Hf4InC2Bi (P-6m2)

This crystal was modelled from Hf4InC2Sb (P-6m2) by replacing Sb by Bi.

Method
We optimised the atoms and lattice with plane-wave r2SCAN in VASP, keeping the symmetry. For comparison we relaxed it with PBEsol (VASP), the machine-learned potential MACE-MPA-0 and rMS-RPBEl (VASP).

Computing times, on virtual CPUs of a shared Intel Xeon server
Method | k-points | One run
r2SCAN (VASP) | 13×13×3 | 3.8 min on 2 CPUs
PBEsol (VASP) | 13×13×3 | 3 min on 1 CPU
rMS-RPBEl (VASP) | 13×13×3 | 3 min on 4 CPUs
r2SCAN+rVV10 (VASP) | 13×13×3 | 10 min on 1 CPU
MACE-MPA-0 | n/a | under 1 s on 1 CPU
One run is the wall time to compute the 8-atom cell from scratch, at fixed geometry with those k-points, plus any analysis of its bands, orbitals and charges, which differs between methods.

The formation energy's elemental references include diamond-cubic C. Optical values are for the mean permittivity over polarisations, from direct transitions, broadened by 0.1 eV or more, and lack excitons, local fields and phonons. They have a k-mesh of their own (20×20×4), which can leave them a few per cent off. Free electrons have Gaussian fillings of 0.2 eV here, and an assumed damping of 0.1 eV. In tests on known metals, the reflectance of orange or red light was typically 5 points off, but up to 30 in coloured ones such as copper and gold. In tests on known crystals, the index and extinction at 193 nm were typically 0.1 off, and at times 0.6. rMS-RPBEl is a regularised meta-GGA “made simple”, meant for molecules on metals. The density of states is a broadened average over interpolated bands, and can be 20% or more from the value at the Fermi level itself.

Structure
The crystal is hexagonal (P-6m2). Its primitive cell in extended XYZ format, in Å:
8
Lattice="3.3676 0 0 -1.6838 2.9164 0 0 0 14.4845" pbc="T T T"
C 1.684 0.972 3.656
C 1.684 0.972 10.829
In 0 0 0
Bi 0 1.944 7.242
Hf 0 0 4.84
Hf 0 0 9.644
Hf 0 1.944 2.457
Hf 0 1.944 12.027

Properties
Property | r2SCAN | PBEsol | MACE-MPA-0 | rMS-RPBEl
Formation energy (eV/atom) | −0.776 | −0.732 | −0.707 | −0.709
Volume per atom (Å³) | 17.78 | 17.43 | 18.06 | 17.78
Reflectance at 589 nm (%) | 48.5 | 49.7 | n/a | 49.2
Refractive index at 589 nm | 2.73 | 3.15 | n/a | 3.09
Extinction coefficient at 193 nm | 2.20 | 2.36 | n/a | 2.38
Bulk modulus (GPa) | n/a | n/a | 137 | n/a
Density of states at E_F (states/eV per atom) | 0.28 | 0.29 | n/a | 0.29

It has no band gap in r2SCAN, and the states at the Fermi level are mainly Hf d.

Stability
At 0 K, MACE-MPA-0 finds no imaginary vibration in a supercell of 32 atoms.